Relaxed structures: SiC

The amount of Al in SiC was varied, by putting it in place of one Si atom (site 7 of 7) in cells of 42 and 14 atoms. In each cell the atoms and the lattice relaxed.

Al substituting for Si (site 7 of 7) in SiC (R3m), 4.76% Al, relaxed in PBEsol (Quantum ESPRESSO):
42
Lattice="-0.0005 -5.3433 0 0.0003 2.6716 -4.6293 17.6767 -1.7794 0" pbc="T T T"
Si 5.059 -0.889 -4.627
C 6.96 -0.89 -4.628
Si 12.613 -0.89 -4.627
C 14.501 -0.892 -4.623
Si 2.538 0.888 -4.625
C 17.006 -5.259 -3.086
Si 5.059 -3.565 -3.086
C 6.96 -3.563 -3.086
Si 12.612 -3.558 -3.086
C 14.501 -3.554 -3.086
Si 2.538 -1.776 -3.086
C 4.44 -1.789 -3.086
Si 7.576 -1.781 -3.086
C 9.469 -1.781 -3.086
Al 0.016 -0.001 -3.086
C 1.993 0.001 -3.086
Si 10.091 0.002 -3.086
C 11.979 0.003 -3.086
Si 15.146 0.01 -3.086
Si 2.538 -4.455 -1.548
Si 7.575 -4.452 -1.543
C 9.467 -4.452 -1.543
C 4.44 -4.449 -1.536
Si -0.001 -2.672 -1.543
C 1.903 -2.671 -1.543
Si 10.091 -2.671 -1.543
C 11.98 -2.671 -1.542
Si 15.146 -2.675 -1.535
C 17.007 -2.709 -1.473
Si 5.059 -0.889 -1.546
C 6.96 -0.89 -1.544
Si 12.613 -0.89 -1.546
C 14.501 -0.892 -1.549
C 17.006 -5.381 -0.07
C 1.903 -5.343 0
Si 10.091 -5.343 0
C 11.979 -5.343 -0.002
Si 15.146 -5.346 -0.008
C 4.44 -1.777 -0.007
Si 7.576 -1.781 0
C 9.468 -1.78 0
Si 0 0 0

Al substituting for Si (site 7 of 7) in SiC (R3m), 14.3% Al, relaxed in PBEsol (Quantum ESPRESSO):
14
Lattice="0 2.6701 1.5416 0 0 3.0831 17.9737 0.89 -1.5416" pbc="T T T"
Si 12.767 1.78 0
C 14.656 1.78 0
Si 2.672 0.89 1.542
C 4.579 0.89 1.542
Si 7.729 0.89 1.542
C 9.618 0.89 1.542
Al 0.084 2.67 1.542
C 2.069 2.67 1.542
Si 10.246 2.67 1.542
C 12.132 2.67 1.542
Si 15.309 2.67 1.542
C 17.153 2.67 1.542
Si 5.206 1.78 3.083
C 7.105 1.78 3.083
